Relaxed structures: Ga2SbAs

One point defect at a time was put into Ga2SbAs: Ga vacancy (next to 1 As and 3 Sb); Sb vacancy (site 2 of 2); Ga interstitial. The perfect cell has 24 atoms. Its lattice was held, and the atoms relaxed.

A neutral Ga vacancy (next to 1 As and 3 Sb) in Ga2SbAs (Pmm2), 24-atom cell, relaxed in PBE (GPAW):
23
Lattice="5.9634 -4.24 0 5.9634 4.24 0 0 0 12.765" pbc="T T T"
Sb 4.673 0 1.825
Ga 2.922 -2.066 2.019
Ga 2.922 2.066 2.019
Sb 10.432 0 2.12
Sb 7.494 -2.119 4.338
Ga 5.82 0 4.321
Sb 7.494 2.119 4.338
Ga 11.833 0 4.423
As 4.495 0 6.503
As 10.452 0 6.529
Ga 3.06 -2.12 6.563
Ga 3.06 2.12 6.563
As 7.462 -2.11 8.544
Ga 0.082 0 8.546
As 7.462 2.11 8.544
Ga 5.965 0 8.621
Ga 3.069 -2.086 10.549
As 10.426 0 10.54
Ga 3.069 2.086 10.549
As 4.569 0 10.77
Ga 11.904 0 12.598
Sb 7.277 -1.856 12.652
Sb 7.277 1.856 12.652

A neutral Ga vacancy (next to 1 As and 3 Sb) in Ga2SbAs (Pmm2), 24-atom cell, relaxed in LDA (CP2K):
23
Lattice="5.8151 -4.1372 0 5.8151 4.1372 0 0 0 12.4449" pbc="T T T"
Sb 4.552 0 1.752
Ga 2.841 -2.015 1.96
Ga 2.841 2.015 1.96
Sb 10.168 0 2.061
Sb 7.305 -2.07 4.227
Ga 5.672 0 4.204
Sb 7.305 2.07 4.227
Ga 11.532 0 4.312
As 4.39 0 6.343
Ga 2.986 -2.067 6.399
As 10.192 0 6.369
Ga 2.986 2.067 6.399
As 7.282 -2.062 8.336
Ga 0.084 0 8.333
As 7.282 2.062 8.336
Ga 5.827 0 8.415
Ga 3 -2.033 10.293
As 10.166 0 10.276
Ga 3 2.033 10.293
As 4.475 0 10.537
Sb 7.079 -1.791 12.324
Ga 11.615 0 12.28
Sb 7.079 1.791 12.324

A neutral Sb vacancy (site 2 of 2) in Ga2SbAs (Pmm2), 24-atom cell, relaxed in PBE (GPAW):
{"group": "Amm2", "cell": {"a": 12.765, "b": 8.48, "c": 11.927}, "sites": [["As", "4c", 0.3422, 0, 0.8703], ["As", "4c", 0.3424, 0, 0.3699], ["As", "4e", 0.5, 0.2484, 0.1215], ["Ga", "2b", 0.5, 0, 0.5026], ["Ga", "2b", 0.5, 0, 0.9988], ["Ga", "4c", 0.1739, 0, 0.9816], ["Ga", "4c", 0.1964, 0, 0.5112], ["Ga", "4d", 0, 0.1828, 0.2786], ["Ga", "8f", 0.3424, 0.247, 0.749], ["Sb", "2a", 0, 0, 0.8524], ["Sb", "8f", 0.1642, 0.2388, 0.1274]]}

A neutral Sb vacancy (site 2 of 2) in Ga2SbAs (Pmm2), 24-atom cell, relaxed in LDA (CP2K):
{"group": "Amm2", "cell": {"a": 12.445, "b": 8.274, "c": 11.63}, "sites": [["As", "4c", 0.3404, 0, 0.3705], ["As", "4c", 0.3419, 0, 0.8706], ["As", "4e", 0.5, 0.2485, 0.1216], ["Ga", "2b", 0.5, 0, 0.5025], ["Ga", "2b", 0.5, 0, 0.9991], ["Ga", "4c", 0.1737, 0, 0.9823], ["Ga", "4c", 0.1869, 0, 0.5057], ["Ga", "4d", 0, 0.1796, 0.2815], ["Ga", "8f", 0.3418, 0.2471, 0.7492], ["Sb", "2a", 0, 0, 0.8514], ["Sb", "8f", 0.1622, 0.2393, 0.1279]]}

A neutral Ga interstitial in Ga2SbAs (Pmm2), 24-atom cell, relaxed in PBE (GPAW):
{"group": "Amm2", "cell": {"a": 12.765, "b": 8.48, "c": 11.927}, "sites": [["As", "4c", 0.3458, 0, 0.3756], ["As", "4c", 0.3503, 0, 0.8698], ["As", "4e", 0.5, 0.2492, 0.1236], ["Ga", "2a", 0, 0, 0.1168], ["Ga", "2b", 0.5, 0, 0.006], ["Ga", "2b", 0.5, 0, 0.5062], ["Ga", "4c", 0.1829, 0, 0.4902], ["Ga", "4c", 0.1911, 0, 0.9875], ["Ga", "4d", 0, 0.2443, 0.7475], ["Ga", "8f", 0.3494, 0.2468, 0.2566], ["Sb", "2a", 0, 0, 0.3807], ["Sb", "2a", 0, 0, 0.8782], ["Sb", "8f", 0.1797, 0.2479, 0.6257]]}

A neutral Ga interstitial in Ga2SbAs (Pmm2), 24-atom cell, relaxed in LDA (CP2K):
{"group": "Amm2", "cell": {"a": 12.445, "b": 8.274, "c": 11.63}, "sites": [["As", "4c", 0.3466, 0, 0.3756], ["As", "4c", 0.3505, 0, 0.8706], ["As", "4e", 0.5, 0.2493, 0.1239], ["Ga", "2a", 0, 0, 0.115], ["Ga", "2b", 0.5, 0, 0.0069], ["Ga", "2b", 0.5, 0, 0.5071], ["Ga", "4c", 0.1838, 0, 0.4902], ["Ga", "4c", 0.1903, 0, 0.9873], ["Ga", "4d", 0, 0.2471, 0.7455], ["Ga", "8f", 0.3502, 0.2472, 0.2576], ["Sb", "2a", 0, 0, 0.382], ["Sb", "2a", 0, 0, 0.8751], ["Sb", "8f", 0.1812, 0.2477, 0.6257]]}
